Relaxed structures: SrCu2O2

Biaxial strain was applied to SrCu2O2 in the (001) plane. Positive strain is tensile. Indices refer to the conventional cell of the ordered crystal (I41/amd). The atoms and the rest of the lattice relaxed, so that the only stress is the imposed one.

SrCu2O2 (I41/amd), +1% biaxial strain in the (001) plane, relaxed in PBE (GPAW):
{"group": "I4_1/amd", "origin": 2, "cell": {"a": 5.6, "c": 9.817}, "sites": [["Cu", "8c", 0, 0, 0], ["O", "8e", 0, 0.25, 0.1257], ["Sr", "4b", 0, 0.25, 0.375]]}

SrCu2O2 (I41/amd), +2% biaxial strain in the (001) plane, relaxed in PBE (GPAW):
{"group": "I4_1/amd", "origin": 2, "cell": {"a": 5.655, "c": 9.75}, "sites": [["Cu", "8c", 0, 0, 0], ["O", "8e", 0, 0.25, 0.1248], ["Sr", "4b", 0, 0.25, 0.375]]}

SrCu2O2 (I41/amd), +3% biaxial strain in the (001) plane, relaxed in PBE (GPAW):
{"group": "I4_1/amd", "origin": 2, "cell": {"a": 5.711, "c": 9.683}, "sites": [["Cu", "8c", 0, 0, 0], ["O", "8e", 0, 0.25, 0.1238], ["Sr", "4b", 0, 0.25, 0.375]]}

SrCu2O2 (I41/amd), +3% biaxial strain in the (001) plane, other dimensions held, relaxed in PBE (GPAW):
{"group": "I4_1/amd", "origin": 2, "cell": {"a": 5.711, "c": 9.887}, "sites": [["Cu", "8c", 0, 0, 0], ["O", "8e", 0, 0.25, 0.1232], ["Sr", "4b", 0, 0.25, 0.375]]}
